Relaxed structures: CaAl2Si2

The amount of Ga in CaAl2Si2 was varied, by putting it in place of one Al atom in cells of 30, 15 and 10 atoms. In each cell the atoms and the lattice relaxed.

Ga substituting for Al in CaAl2Si2 (P-3m1), 8.33% Ga, relaxed in PBEsol (VASP):
{"group": "P31m", "cell": {"a": 7.153, "c": 13.958}, "sites": [["Al", "1a", 0, 0, 0.3158], ["Al", "2b", "1/3", "2/3", 0.3159], ["Al", "2b", "1/3", "2/3", 0.8146], ["Al", "3c", 0, 0.6658, 0.6834], ["Al", "3c", 0, 0.6667, 0.1844], ["Ca", "3c", 0, 0.332, 0.5003], ["Ca", "3c", 0, 0.3337, 0], ["Ga", "1a", 0, 0, 0.8197], ["Si", "1a", 0, 0, 0.1302], ["Si", "1a", 0, 0, 0.6322], ["Si", "2b", "1/3", "2/3", 0.1305], ["Si", "2b", "1/3", "2/3", 0.6295], ["Si", "3c", 0, 0.6665, 0.8691], ["Si", "3c", 0, 0.6665, 0.3698]]}

Ga substituting for Al in CaAl2Si2 (P-3m1), 16.7% Ga, relaxed in PBEsol (VASP):
{"group": "P31m", "cell": {"a": 7.145, "c": 6.987}, "sites": [["Al", "2b", "1/3", "2/3", 0.6292], ["Al", "3c", 0, 0.3341, 0.3675], ["Ca", "3c", 0, 0.6676, 0.0006], ["Ga", "1a", 0, 0, 0.6392], ["Si", "1a", 0, 0, 0.2637], ["Si", "2b", "1/3", "2/3", 0.2594], ["Si", "3c", 0, 0.3336, 0.7385]]}

Ga substituting for Al in CaAl2Si2 (P-3m1), 25% Ga, relaxed in PBEsol (VASP):
10
Lattice="4.1302 0 0 -2.0651 3.5768 0 0 0 13.9277" pbc="T T T"
Si 0 2.385 1.839
Ga 2.065 1.192 2.545
Al 0 2.385 4.434
Si 2.065 1.192 5.149
Ca 0 0 6.957
Si 0 2.385 8.773
Al 2.065 1.192 9.521
Al 0 2.385 11.356
Si 2.065 1.192 12.107
Ca 0 0 13.922
